Relaxed structures: YTe

Biaxial strain was applied to YTe in the (0001) plane. Positive strain is tensile. The atoms and the rest of the lattice relaxed, so that the only stress is the imposed one.

YTe (P-6m2), +0.75% biaxial strain in the (0001) plane, relaxed in PBE (GPAW):
{"group": "P-6m2", "cell": {"a": 4.133, "c": 4.02}, "sites": [["Te", "1b", 0, 0, 0.5], ["Y", "1e", "2/3", "1/3", 0]]}

YTe (P-6m2), +1.5% biaxial strain in the (0001) plane, relaxed in PBE (GPAW):
{"group": "P-6m2", "cell": {"a": 4.164, "c": 4.001}, "sites": [["Te", "1b", 0, 0, 0.5], ["Y", "1e", "2/3", "1/3", 0]]}

YTe (P-6m2), +2.25% biaxial strain in the (0001) plane, relaxed in PBE (GPAW):
{"group": "P-6m2", "cell": {"a": 4.194, "c": 3.983}, "sites": [["Te", "1b", 0, 0, 0.5], ["Y", "1e", "2/3", "1/3", 0]]}

YTe (P-6m2), +2.25% biaxial strain in the (0001) plane, other dimensions held, relaxed in PBE (GPAW):
{"group": "P-6m2", "cell": {"a": 4.194, "c": 4.039}, "sites": [["Te", "1b", 0, 0, 0.5], ["Y", "1e", "2/3", "1/3", 0]]}
